Relaxed structures: Sc2IrAg

In Sc2IrAg, every Sc atom was replaced by Ti, La or Hf. Each began in the structure of Sc2IrAg, and the atoms and the lattice relaxed within its symmetry.

Sc2IrAg (P4/mmm), relaxed in r2SCAN+D3(BJ)+SOC (our DFT code):
{"group": "P4/mmm", "cell": {"a": 4.691, "c": 3.201}, "sites": [["Ag", "1c", 0.5, 0.5, 0], ["Ir", "1a", 0, 0, 0], ["Sc", "2e", 0, 0.5, 0.5]]}

Sc2IrAg (P4/mmm), relaxed in rMS-RPBEl (VASP):
{"group": "P4/mmm", "cell": {"a": 4.745, "c": 3.229}, "sites": [["Ag", "1c", 0.5, 0.5, 0], ["Ir", "1a", 0, 0, 0], ["Sc", "2e", 0, 0.5, 0.5]]}

Sc2IrAg (P4/mmm), relaxed in HISS+SOC (our DFT code):
{"group": "P4/mmm", "cell": {"a": 4.71, "c": 3.231}, "sites": [["Ag", "1c", 0.5, 0.5, 0], ["Ir", "1a", 0, 0, 0], ["Sc", "2e", 0, 0.5, 0.5]]}

Ti2IrAg (P4/mmm), unstable to distortion according to a learned potential, relaxed in PBEsol (our DFT code):
{"group": "P4/mmm", "cell": {"a": 4.576, "c": 2.958}, "sites": [["Ag", "1c", 0.5, 0.5, 0], ["Ir", "1a", 0, 0, 0], ["Ti", "2e", 0, 0.5, 0.5]]}

Ti2IrAg (P4/mmm), unstable to distortion according to a learned potential, relaxed in r2SCAN+D3(BJ)+SOC (our DFT code):
{"group": "P4/mmm", "cell": {"a": 4.571, "c": 2.975}, "sites": [["Ag", "1c", 0.5, 0.5, 0], ["Ir", "1a", 0, 0, 0], ["Ti", "2e", 0, 0.5, 0.5]]}

Ti2IrAg (P4/mmm), unstable to distortion according to a learned potential, relaxed in rMS-RPBEl (VASP):
{"group": "P4/mmm", "cell": {"a": 4.614, "c": 2.981}, "sites": [["Ag", "1c", 0.5, 0.5, 0], ["Ir", "1a", 0, 0, 0], ["Ti", "2e", 0, 0.5, 0.5]]}

Ti2IrAg (P4/mmm), unstable to distortion according to a learned potential, relaxed in HSE06 (our DFT code):
{"group": "P4/mmm", "cell": {"a": 4.586, "c": 3.0}, "sites": [["Ag", "1c", 0.5, 0.5, 0], ["Ir", "1a", 0, 0, 0], ["Ti", "2e", 0, 0.5, 0.5]]}

Ti2IrAg (P4/mmm), unstable to distortion according to a learned potential, relaxed in HISS+SOC (our DFT code):
{"group": "P4/mmm", "cell": {"a": 4.571, "c": 2.999}, "sites": [["Ag", "1c", 0.5, 0.5, 0], ["Ir", "1a", 0, 0, 0], ["Ti", "2e", 0, 0.5, 0.5]]}

La2IrAg (P4/mmm), unstable to distortion according to a learned potential, relaxed in PBEsol (our DFT code):
{"group": "P4/mmm", "cell": {"a": 5.088, "c": 3.684}, "sites": [["Ag", "1c", 0.5, 0.5, 0], ["Ir", "1a", 0, 0, 0], ["La", "2e", 0, 0.5, 0.5]]}

La2IrAg (P4/mmm), unstable to distortion according to a learned potential, relaxed in r2SCAN+D3(BJ)+SOC (our DFT code):
{"group": "P4/mmm", "cell": {"a": 5.138, "c": 3.7}, "sites": [["Ag", "1c", 0.5, 0.5, 0], ["Ir", "1a", 0, 0, 0], ["La", "2e", 0, 0.5, 0.5]]}

La2IrAg (P4/mmm), unstable to distortion according to a learned potential, relaxed in rMS-RPBEl (VASP):
{"group": "P4/mmm", "cell": {"a": 5.157, "c": 3.709}, "sites": [["Ag", "1c", 0.5, 0.5, 0], ["Ir", "1a", 0, 0, 0], ["La", "2e", 0, 0.5, 0.5]]}

La2IrAg (P4/mmm), unstable to distortion according to a learned potential, relaxed in HSE06 (our DFT code):
{"group": "P4/mmm", "cell": {"a": 5.174, "c": 3.728}, "sites": [["Ag", "1c", 0.5, 0.5, 0], ["Ir", "1a", 0, 0, 0], ["La", "2e", 0, 0.5, 0.5]]}

La2IrAg (P4/mmm), unstable to distortion according to a learned potential, relaxed in HISS+SOC (our DFT code):
{"group": "P4/mmm", "cell": {"a": 5.189, "c": 3.733}, "sites": [["Ag", "1c", 0.5, 0.5, 0], ["Ir", "1a", 0, 0, 0], ["La", "2e", 0, 0.5, 0.5]]}

Hf2IrAg (P4/mmm), unstable to distortion according to a learned potential, relaxed in PBEsol (our DFT code):
{"group": "P4/mmm", "cell": {"a": 4.804, "c": 3.1}, "sites": [["Ag", "1c", 0.5, 0.5, 0], ["Hf", "2e", 0, 0.5, 0.5], ["Ir", "1a", 0, 0, 0]]}

Hf2IrAg (P4/mmm), unstable to distortion according to a learned potential, relaxed in r2SCAN+D3(BJ)+SOC (our DFT code):
{"group": "P4/mmm", "cell": {"a": 4.798, "c": 3.128}, "sites": [["Ag", "1c", 0.5, 0.5, 0], ["Hf", "2e", 0, 0.5, 0.5], ["Ir", "1a", 0, 0, 0]]}

Hf2IrAg (P4/mmm), unstable to distortion according to a learned potential, relaxed in rMS-RPBEl (VASP):
{"group": "P4/mmm", "cell": {"a": 4.816, "c": 3.118}, "sites": [["Ag", "1c", 0.5, 0.5, 0], ["Hf", "2e", 0, 0.5, 0.5], ["Ir", "1a", 0, 0, 0]]}

Hf2IrAg (P4/mmm), unstable to distortion according to a learned potential, relaxed in HSE06 (our DFT code):
{"group": "P4/mmm", "cell": {"a": 4.837, "c": 3.144}, "sites": [["Ag", "1c", 0.5, 0.5, 0], ["Hf", "2e", 0, 0.5, 0.5], ["Ir", "1a", 0, 0, 0]]}

Hf2IrAg (P4/mmm), unstable to distortion according to a learned potential, relaxed in HISS+SOC (our DFT code):
{"group": "P4/mmm", "cell": {"a": 4.819, "c": 3.152}, "sites": [["Ag", "1c", 0.5, 0.5, 0], ["Hf", "2e", 0, 0.5, 0.5], ["Ir", "1a", 0, 0, 0]]}

Ti2IrAg (P4/mmm), held on the lattice of Sc2IrAg, relaxed in r2SCAN (our DFT code):
{"group": "P4/mmm", "cell": {"a": 4.718, "c": 3.224}, "sites": [["Ag", "1c", 0.5, 0.5, 0], ["Ir", "1a", 0, 0, 0], ["Ti", "2e", 0, 0.5, 0.5]]}

Ti2IrAg (P4/mmm), held on the lattice of Sc2IrAg, relaxed in PBEsol (our DFT code):
{"group": "P4/mmm", "cell": {"a": 4.684, "c": 3.191}, "sites": [["Ag", "1c", 0.5, 0.5, 0], ["Ir", "1a", 0, 0, 0], ["Ti", "2e", 0, 0.5, 0.5]]}

Ti2IrAg (P4/mmm), held on the lattice of Sc2IrAg, relaxed in r2SCAN+D3(BJ)+SOC (our DFT code):
{"group": "P4/mmm", "cell": {"a": 4.692, "c": 3.201}, "sites": [["Ag", "1c", 0.5, 0.5, 0], ["Ir", "1a", 0, 0, 0], ["Ti", "2e", 0, 0.5, 0.5]]}

Ti2IrAg (P4/mmm), held on the lattice of Sc2IrAg, relaxed in rMS-RPBEl (VASP):
{"group": "P4/mmm", "cell": {"a": 4.745, "c": 3.229}, "sites": [["Ag", "1c", 0.5, 0.5, 0], ["Ir", "1a", 0, 0, 0], ["Ti", "2e", 0, 0.5, 0.5]]}

Ti2IrAg (P4/mmm), held on the lattice of Sc2IrAg, relaxed in HSE06 (our DFT code):
{"group": "P4/mmm", "cell": {"a": 4.715, "c": 3.236}, "sites": [["Ag", "1c", 0.5, 0.5, 0], ["Ir", "1a", 0, 0, 0], ["Ti", "2e", 0, 0.5, 0.5]]}

Ti2IrAg (P4/mmm), held on the lattice of Sc2IrAg, relaxed in HISS+SOC (our DFT code):
{"group": "P4/mmm", "cell": {"a": 4.71, "c": 3.231}, "sites": [["Ag", "1c", 0.5, 0.5, 0], ["Ir", "1a", 0, 0, 0], ["Ti", "2e", 0, 0.5, 0.5]]}
